Crystal record: Ba2Pt3CuSn4 (P-4m2)

This crystal was derived from Ba2Pt3AgSn4 (P-4m2) by replacing Ag by Cu.

Structure relaxed by r2SCAN in our DFT code. Relaxed separately: PBEsol (our DFT code), the hybrid HSEsol+SOC (our DFT code) and the machine-learned potential PET-OMat-S.

Computing times, on virtual CPUs of a shared AMD EPYC server
Method | k-points | One run
r2SCAN (our DFT code) | 7×7×3 | 97 s on 1 CPU
r2SCAN (GPAW) | 7×7×3 | not given
PBEsol (our DFT code) | 7×7×3 | 52 s on 1 CPU
r2SCAN+D3(BJ)+SOC (our DFT code) | 7×7×3 | 2 min on 2 CPUs
HSE06 (our DFT code) | 7×7×3 | 74 s on 8 CPUs
HSEsol+SOC (our DFT code) | 7×7×3 | 3.7 min on 16 CPUs
PET-OMat-S | n/a | under 1 s on 1 CPU
One run is the wall time to compute the 10-atom cell from scratch, at fixed geometry with those k-points, plus any analysis of its bands, orbitals and charges, which differs between methods.

A machine-learned potential finds that this structure, once disturbed, distorts and gains at least 13 meV per atom. HSEsol+SOC tends to make a metal's bands too wide and its moments too large, so a GGA is often nearer to measurement. HSEsol is HSE06's screened hybrid on PBEsol in place of PBE. The density of states is a broadened average over interpolated bands, and can be 20% or more from the value at the Fermi level itself.

Formation energy (eV/atom): r2SCAN gives −0.746, PBEsol gives −0.709, PET-OMat-S gives −0.673
Volume per atom (Å³): r2SCAN gives 24.09, PBEsol gives 23.46, HSEsol+SOC gives 23.21, PET-OMat-S gives 24.75
Density of states at E_F (states/eV per atom): r2SCAN gives 0.47, PBEsol gives 0.51, HSEsol+SOC gives 0.41
Highest phonon at Γ (cm⁻¹): PBEsol gives 176, PET-OMat-S gives 161

It has no band gap in r2SCAN. It has none in HSE06 or HSEsol+SOC either.

At 0 K, PBEsol finds it unstable, with imaginary vibration at the zone centre (down to 43i cm⁻¹).

The crystal is tetragonal, P-4m2 (No. 115), with a = 4.751 Å, c = 10.675 Å. Its sites are Cu 1b (1/2, 1/2, 0); Sn 1c (1/2, 1/2, 1/2), 1d (0, 0, 1/2), 2g (1/2, 0, 0.1198); Ba 2g (0, 1/2, 0.2449); Pt 1a (0, 0, 0), 2g (1/2, 0, 0.3752).